Relaxed structures: BaPtSi3

One point defect at a time was put into BaPtSi3: Si vacancy (5-fold site); Pt-on-Si antisite (5-fold site); Pt vacancy. The perfect cell has 25 atoms. Its lattice was held, and the atoms relaxed.

BaPtSi3 (I4mm), relaxed in r2SCAN:
{"group": "I4mm", "cell": {"a": 4.422, "c": 10.087}, "sites": [["Ba", "2a", 0, 0, 0.6015], ["Pt", "2a", 0, 0, 0.25], ["Si", "2a", 0, 0, 0.9933], ["Si", "4b", 0, 0.5, 0.357]]}

A neutral Si vacancy (5-fold site) in BaPtSi3 (I4mm), 25-atom cell, relaxed in r2SCAN:
{"group": "I4", "cell": {"a": 9.887, "c": 10.087}, "sites": [["Ba", "2a", 0, 0, 0.4223], ["Ba", "8c", 0.0901, 0.2861, 0.8938], ["Pt", "2a", 0, 0, 0.0843], ["Pt", "8c", 0.0977, 0.3019, 0.5472], ["Si", "4b", 0, 0.5, 0.1544], ["Si", "8c", 0.0942, 0.2982, 0.2976], ["Si", "8c", 0.1094, 0.7983, 0.1611], ["Si", "8c", 0.1186, 0.7669, 0.6459]]}

A neutral Si vacancy (5-fold site) in BaPtSi3 (I4mm), 25-atom cell, relaxed in PBEsol:
{"group": "I4", "cell": {"a": 9.801, "c": 9.977}, "sites": [["Ba", "2a", 0, 0, 0.4181], ["Ba", "8c", 0.0918, 0.2875, 0.8945], ["Pt", "2a", 0, 0, 0.08], ["Pt", "8c", 0.0978, 0.3014, 0.546], ["Si", "4b", 0, 0.5, 0.1552], ["Si", "8c", 0.0948, 0.2989, 0.2986], ["Si", "8c", 0.1071, 0.7974, 0.161], ["Si", "8c", 0.116, 0.7714, 0.6471]]}

A neutral Pt-on-Si antisite (5-fold site) in BaPtSi3 (I4mm), 25-atom cell, relaxed in r2SCAN:
{"group": "I4", "cell": {"a": 9.887, "c": 10.087}, "sites": [["Ba", "2a", 0, 0, 0.4059], ["Ba", "8c", 0.0979, 0.2954, 0.903], ["Pt", "2a", 0, 0, 0.071], ["Pt", "2a", 0, 0, 0.7456], ["Pt", "8c", 0.1001, 0.3035, 0.5489], ["Si", "4b", 0, 0.5, 0.1586], ["Si", "8c", 0.1001, 0.7957, 0.161], ["Si", "8c", 0.1028, 0.3001, 0.2963], ["Si", "8c", 0.1038, 0.793, 0.6544]]}

A neutral Pt-on-Si antisite (5-fold site) in BaPtSi3 (I4mm), 25-atom cell, relaxed in PBEsol:
{"group": "I4", "cell": {"a": 9.801, "c": 9.977}, "sites": [["Ba", "2a", 0, 0, 0.4041], ["Ba", "8c", 0.0994, 0.2984, 0.9026], ["Pt", "2a", 0, 0, 0.0597], ["Pt", "2a", 0, 0, 0.7582], ["Pt", "8c", 0.1002, 0.3022, 0.5482], ["Si", "4b", 0, 0.5, 0.1587], ["Si", "8c", 0.0992, 0.7978, 0.1591], ["Si", "8c", 0.1021, 0.7962, 0.6563], ["Si", "8c", 0.1032, 0.3001, 0.2975]]}

A neutral Pt vacancy in BaPtSi3 (I4mm), 25-atom cell, relaxed in r2SCAN:
{"group": "I4", "cell": {"a": 9.887, "c": 10.087}, "sites": [["Ba", "2a", 0, 0, 0.1949], ["Ba", "8c", 0.0934, 0.2865, 0.7075], ["Pt", "8c", 0.0994, 0.3014, 0.3478], ["Si", "2a", 0, 0, 0.5554], ["Si", "4b", 0, 0.5, 0.4578], ["Si", "8c", 0.0926, 0.3015, 0.0967], ["Si", "8c", 0.1016, 0.7975, 0.4488], ["Si", "8c", 0.1108, 0.7888, 0.9691]]}

A neutral Pt vacancy in BaPtSi3 (I4mm), 25-atom cell, relaxed in PBEsol:
{"group": "I4", "cell": {"a": 9.801, "c": 9.977}, "sites": [["Ba", "2a", 0, 0, 0.2012], ["Ba", "8c", 0.0957, 0.2899, 0.7044], ["Pt", "8c", 0.1016, 0.3024, 0.3479], ["Si", "2a", 0, 0, 0.5594], ["Si", "4b", 0, 0.5, 0.4584], ["Si", "8c", 0.0947, 0.301, 0.0983], ["Si", "8c", 0.1021, 0.7944, 0.4509], ["Si", "8c", 0.1048, 0.7969, 0.9656]]}
